Relaxed structures: Te4O9

In Te4O9, one Te atom in 8 (6-fold site) was replaced by Fe, Cu or Br. All runs used one cell of 26 atoms, in which the atoms and the lattice relaxed.

Te4O9 (R-3), relaxed in r2SCAN+rVV10 (VASP):
{"group": "R-3", "cell": {"a": 9.314, "c": 14.426}, "sites": [["O", "18f", 0.0185, 0.1736, 0.2592], ["O", "18f", 0.0295, 0.7711, 0.5462], ["O", "18f", 0.0323, 0.1794, 0.9005], ["Te", "6c", 0, 0, 0.1815], ["Te", "18f", 0.0212, 0.284, 0.5813]]}

Fe substituting for Te (6-fold site) in Te4O9 (R-3), 1 in 8, spin-polarized, relaxed in r2SCAN+rVV10 (VASP):
{"group": "R3", "cell": {"a": 9.256, "c": 14.027}, "sites": [["Fe", "3a", 0, 0, 0.1848], ["O", "9b", 0.025, 0.1713, 0.2604], ["O", "9b", 0.0266, 0.7814, 0.5439], ["O", "9b", 0.0337, 0.1821, 0.9041], ["O", "9b", 0.0981, 0.3972, 0.1147], ["O", "9b", 0.1745, 0.1541, 0.74], ["O", "9b", 0.1806, 0.1397, 0.1049], ["Te", "3a", 0, 0, 0.8209], ["Te", "9b", 0.0094, 0.2797, 0.5809], ["Te", "9b", 0.0679, 0.6983, 0.0825]]}

Fe substituting for Te (6-fold site) in Te4O9 (R-3), 1 in 8, spin-polarized, relaxed in rev-vdW-DF2 (VASP) (doubtful):
{"group": "R3", "cell": {"a": 9.308, "c": 13.925}, "sites": [["Fe", "3a", 0, 0, 0.1872], ["O", "9b", 0.0183, 0.7844, 0.5421], ["O", "9b", 0.0304, 0.1716, 0.2651], ["O", "9b", 0.034, 0.184, 0.9074], ["O", "9b", 0.0896, 0.3908, 0.1111], ["O", "9b", 0.1758, 0.1548, 0.7373], ["O", "9b", 0.1806, 0.1364, 0.1068], ["Te", "3a", 0, 0, 0.822], ["Te", "9b", 0.0062, 0.2734, 0.5821], ["Te", "9b", 0.0714, 0.7047, 0.0784]]}

Cu substituting for Te (6-fold site) in Te4O9 (R-3), 1 in 8, spin-polarized, relaxed in r2SCAN+rVV10 (VASP):
{"group": "R3", "cell": {"a": 9.275, "c": 14.053}, "sites": [["Cu", "3a", 0, 0, 0.1825], ["O", "9b", 0.0285, 0.1759, 0.2626], ["O", "9b", 0.0293, 0.7839, 0.5452], ["O", "9b", 0.0362, 0.1828, 0.9027], ["O", "9b", 0.1008, 0.3982, 0.1152], ["O", "9b", 0.1757, 0.151, 0.7394], ["O", "9b", 0.186, 0.1421, 0.1032], ["Te", "3a", 0, 0, 0.8201], ["Te", "9b", 0.008, 0.2829, 0.5804], ["Te", "9b", 0.0673, 0.6965, 0.0837]]}

Cu substituting for Te (6-fold site) in Te4O9 (R-3), 1 in 8, spin-polarized, relaxed in rev-vdW-DF2 (VASP):
{"group": "R3", "cell": {"a": 9.328, "c": 14.005}, "sites": [["Cu", "3a", 0, 0, 0.1833], ["O", "9b", 0.0184, 0.7882, 0.5436], ["O", "9b", 0.0312, 0.1757, 0.2662], ["O", "9b", 0.0336, 0.1838, 0.9069], ["O", "9b", 0.092, 0.3926, 0.1112], ["O", "9b", 0.1762, 0.1527, 0.7385], ["O", "9b", 0.1869, 0.1402, 0.1038], ["Te", "3a", 0, 0, 0.8227], ["Te", "9b", 0.0034, 0.2746, 0.5813], ["Te", "9b", 0.0717, 0.7018, 0.0797]]}

Br substituting for Te (6-fold site) in Te4O9 (R-3), 1 in 8, spin-polarized, relaxed in r2SCAN+rVV10 (VASP):
{"group": "R3", "cell": {"a": 9.418, "c": 14.299}, "sites": [["Br", "3a", 0, 0, 0.1967], ["O", "9b", 0.0188, 0.1643, 0.263], ["O", "9b", 0.0385, 0.1803, 0.8959], ["O", "9b", 0.0405, 0.7742, 0.5482], ["O", "9b", 0.1083, 0.4052, 0.1231], ["O", "9b", 0.1767, 0.146, 0.7357], ["O", "9b", 0.1798, 0.7087, 0.7657], ["Te", "3a", 0, 0, 0.8128], ["Te", "9b", 0.0329, 0.2932, 0.5805], ["Te", "9b", 0.0674, 0.6878, 0.0846]]}

Br substituting for Te (6-fold site) in Te4O9 (R-3), 1 in 8, spin-polarized, relaxed in rev-vdW-DF2 (VASP):
{"group": "R3", "cell": {"a": 9.505, "c": 14.254}, "sites": [["Br", "3a", 0, 0, 0.1959], ["O", "9b", 0.0202, 0.1658, 0.265], ["O", "9b", 0.0385, 0.7725, 0.5501], ["O", "9b", 0.0415, 0.1826, 0.8978], ["O", "9b", 0.109, 0.4091, 0.1216], ["O", "9b", 0.1774, 0.1437, 0.7332], ["O", "9b", 0.1789, 0.7089, 0.7637], ["Te", "3a", 0, 0, 0.8135], ["Te", "9b", 0.0328, 0.292, 0.5821], ["Te", "9b", 0.0688, 0.6873, 0.0834]]}
